Crystal record: Mg4PdSn (I422)

This crystal was derived from Mg4PdAl (I422) by replacing Al by Sn.

Method
Structure relaxed by r2SCAN in our DFT code. Relaxed separately: the hybrid HSE06 (our DFT code), PBEsol (our DFT code) and the machine-learned potential PET-OMat-S.

Computing times, on virtual CPUs of a shared AMD EPYC server
Method | k-points | One run
r2SCAN (our DFT code) | 9×9×9 | 73 s on 1 CPU
PBEsol (our DFT code) | 9×9×9 | 52 s on 1 CPU
revTPSS (VASP) | 9×9×9 | not given
rMS-RPBEl (VASP) | 9×9×9 | not given
HSE12s+SOC (our DFT code) | 7×7×7 | 2.4 min on 16 CPUs
HSE06 (our DFT code) | 7×7×7 | 48 s on 6 CPUs
PET-OMat-S | n/a | under 1 s on 1 CPU
One run is the wall time to compute the 6-atom cell from scratch, at fixed geometry with those k-points, plus any analysis of its bands, orbitals and charges, which differs between methods.

HSE06 tends to make a metal's bands too wide and its moments too large, so a GGA is often nearer to measurement. The density of states is a broadened average over interpolated bands, and can be 20% or more from the value at the Fermi level itself.

Properties
Formation energy (eV/atom): r2SCAN gives −0.283, HSE06 gives −0.345, PBEsol gives −0.299, PET-OMat-S gives −0.290
Volume per atom (Å³): r2SCAN gives 21.08, HSE06 gives 21.26, PBEsol gives 20.90, PET-OMat-S gives 21.44
Bulk modulus (GPa): HSE06 gives 58, PBEsol gives 59, PET-OMat-S gives 56
Density of states at E_F (states/eV per atom): r2SCAN gives 0.41, HSE06 gives 0.36, PBEsol gives 0.43
Highest phonon at Γ (cm⁻¹): r2SCAN gives 258, HSE06 gives 254, PBEsol gives 257, PET-OMat-S gives 252

It has no band gap in r2SCAN, and the states at the Fermi level are mainly Mg p, Mg s and Sn p. It has none in HSE12s+SOC or HSE06 either.

Stability
At 0 K, r2SCAN finds no imaginary vibration at the zone centre.

Structure
The crystal is tetragonal (I422). Its primitive cell in POSCAR format:
Mg4PdSn
1.0
-3.4505 3.4505 2.6558
3.4505 -3.4505 2.6558
3.4505 3.4505 -2.6558
Mg Sn Pd
4 1 1
Direct
0.0943 0.5943 0.1886
0.5943 0.4057 0.5
0.4057 0.9057 0.8114
0.9057 0.0943 0.5
0.5 0.5 0
0 0 0